Relaxed structures: Si3N4

In Si3N4, every Si atom was replaced by Ge or Sn. Each began in the structure of Si3N4, and the atoms and the lattice relaxed within its symmetry.

Ge3N4 (P31c), relaxed in PBE:
{"group": "P31c", "cell": {"a": 8.304, "c": 6.006}, "sites": [["Ge", "6c", 0.0827, 0.5716, 0.1951], ["Ge", "6c", 0.0857, 0.2534, 0.491], ["N", "2a", 0, 0, 0.4922], ["N", "2b", "1/3", "2/3", 0.1326], ["N", "6c", 0.004, 0.3204, 0.2371], ["N", "6c", 0.0447, 0.6565, 0.4673]]}
